CsNaCdSe2 (I-4m2)

This crystal was modelled from CsNaCdS2 (I-4m2) by replacing S by Se.

Quantum ESPRESSO relaxed the cell in PBEsol, with GBRV 1.5 ultrasoft PBEsol pseudopotentials, cutoffs of 45 Ry for the orbitals and 360 Ry for the density, and Gaussian smearing of 0.02 eV. That geometry also served for the hybrid HSE06 (VASP). A copy was also relaxed with the machine-learned potential PET-OMAD-S.

Computing times, on virtual CPUs of a shared Intel Xeon server
Method | k-points | One run
PBEsol (Quantum ESPRESSO) | 6×6×6 | 3.3 min on 1 CPU
r2SCAN (VASP) | 6×6×6 | not given
r2SCAN-L (VASP) | 6×6×6 | not given
HSE06 (VASP) | 3×3×3 | not given
DSH (VASP) | 3×3×3 | not given
PET-OMAD-S | n/a | under 1 s on 1 CPU
One run is the wall time to compute the 5-atom cell from scratch, at fixed geometry with those k-points, plus any analysis of its bands, orbitals and charges, which differs between methods. One run of DSH (VASP) leaves out the run for its permittivity.

Property | Method and value
Band gap (eV) | PBEsol gives 1.25, HSE06 gives 2.24
Formation energy (eV/atom) | PBEsol gives −0.945, PET-OMAD-S gives −0.949
Volume per atom (Å³) | PBEsol gives 29.71, PET-OMAD-S gives 29.63
Bulk modulus (GPa) | PBEsol gives 21, PET-OMAD-S gives 21
Harmonic-mean electron mass (m_e) | PBEsol gives 0.178
Harmonic-mean hole mass (m_e) | PBEsol gives 0.46

In PBEsol the gap is direct; the valence edge is mainly Se p. r2SCAN-L in the program VASP disagrees on the harmonic-mean hole mass, giving 0.68 m_e. r2SCAN in the program VASP disagrees on the harmonic-mean hole mass, giving 0.68 m_e.

At 0 K, PBEsol finds no imaginary vibration at the zone centre.

data_CsNaCdSe2
_symmetry_space_group_name_H-M 'I-4m2'
_symmetry_Int_Tables_number 119
_cell_length_a 4.521
_cell_length_b 4.521
_cell_length_c 14.536
_cell_angle_alpha 90
_cell_angle_beta 90
_cell_angle_gamma 90
loop_
_atom_site_label
_atom_site_fract_x
_atom_site_fract_y
_atom_site_fract_z
Na1 0.5 0 0.25
Se1 0 0 0.3582
Cd1 0 0.5 0.25
Cs1 0 0 0